Relaxed structures: HfB2

In HfB2, one Hf atom in 8 was replaced by Na, Mn or Cd. All runs used one cell of 24 atoms, in which the atoms and the lattice relaxed.

Na substituting for Hf in HfB2 (P6/mmm), 1 in 8, relaxed in r2SCAN:
{"group": "P6/mmm", "cell": {"a": 6.271, "c": 7.012}, "sites": [["B", "4h", "1/3", "2/3", 0.2538], ["B", "12o", 0.1673, 0.3346, 0.252], ["Hf", "1b", 0, 0, 0.5], ["Hf", "3f", 0, 0.5, 0], ["Hf", "3g", 0, 0.5, 0.5], ["Na", "1a", 0, 0, 0]]}

Na substituting for Hf in HfB2 (P6/mmm), 1 in 8, relaxed in PBEsol:
{"group": "P6/mmm", "cell": {"a": 6.252, "c": 6.947}, "sites": [["B", "4h", "1/3", "2/3", 0.2533], ["B", "12o", 0.1674, 0.3347, 0.2523], ["Hf", "1b", 0, 0, 0.5], ["Hf", "3f", 0, 0.5, 0], ["Hf", "3g", 0, 0.5, 0.5], ["Na", "1a", 0, 0, 0]]}

Na substituting for Hf in HfB2 (P6/mmm), 1 in 8, relaxed in HSE06:
{"group": "P6/mmm", "cell": {"a": 6.269, "c": 7.005}, "sites": [["B", "4h", "1/3", "2/3", 0.2538], ["B", "12o", 0.1674, 0.3347, 0.2521], ["Hf", "1b", 0, 0, 0.5], ["Hf", "3f", 0, 0.5, 0], ["Hf", "3g", 0, 0.5, 0.5], ["Na", "1a", 0, 0, 0]]}

Mn substituting for Hf in HfB2 (P6/mmm), 1 in 8, spin-polarized, relaxed in r2SCAN:
{"group": "P6/mmm", "cell": {"a": 6.245, "c": 6.931}, "sites": [["B", "4h", "1/3", "2/3", 0.2501], ["B", "12o", 0.1663, 0.3326, 0.2486], ["Hf", "1b", 0, 0, 0.5], ["Hf", "3f", 0, 0.5, 0], ["Hf", "3g", 0, 0.5, 0.5], ["Mn", "1a", 0, 0, 0]]}

Mn substituting for Hf in HfB2 (P6/mmm), 1 in 8, spin-polarized, relaxed in PBEsol:
{"group": "P6/mmm", "cell": {"a": 6.221, "c": 6.841}, "sites": [["B", "4h", "1/3", "2/3", 0.2492], ["B", "12o", 0.1659, 0.3318, 0.2477], ["Hf", "1b", 0, 0, 0.5], ["Hf", "3f", 0, 0.5, 0], ["Hf", "3g", 0, 0.5, 0.5], ["Mn", "1a", 0, 0, 0]]}

Mn substituting for Hf in HfB2 (P6/mmm), 1 in 8, spin-polarized, relaxed in HSE06:
{"group": "P6/mmm", "cell": {"a": 6.249, "c": 6.941}, "sites": [["B", "4h", "1/3", "2/3", 0.2507], ["B", "12o", 0.1666, 0.3332, 0.2494], ["Hf", "1b", 0, 0, 0.5], ["Hf", "3f", 0, 0.5, 0], ["Hf", "3g", 0, 0.5, 0.5], ["Mn", "1a", 0, 0, 0]]}

Cd substituting for Hf in HfB2 (P6/mmm), 1 in 8, relaxed in r2SCAN:
{"group": "P6/mmm", "cell": {"a": 6.26, "c": 7.096}, "sites": [["B", "4h", "1/3", "2/3", 0.2537], ["B", "12o", 0.1682, 0.3364, 0.2552], ["Cd", "1a", 0, 0, 0], ["Hf", "1b", 0, 0, 0.5], ["Hf", "3f", 0, 0.5, 0], ["Hf", "3g", 0, 0.5, 0.5]]}

Cd substituting for Hf in HfB2 (P6/mmm), 1 in 8, relaxed in PBEsol:
{"group": "P6/mmm", "cell": {"a": 6.241, "c": 7.021}, "sites": [["B", "4h", "1/3", "2/3", 0.253], ["B", "12o", 0.1682, 0.3363, 0.2553], ["Cd", "1a", 0, 0, 0], ["Hf", "1b", 0, 0, 0.5], ["Hf", "3f", 0, 0.5, 0], ["Hf", "3g", 0, 0.5, 0.5]]}

Cd substituting for Hf in HfB2 (P6/mmm), 1 in 8, relaxed in HSE06:
{"group": "P6/mmm", "cell": {"a": 6.26, "c": 7.082}, "sites": [["B", "4h", "1/3", "2/3", 0.2536], ["B", "12o", 0.1682, 0.3364, 0.2551], ["Cd", "1a", 0, 0, 0], ["Hf", "1b", 0, 0, 0.5], ["Hf", "3f", 0, 0.5, 0], ["Hf", "3g", 0, 0.5, 0.5]]}
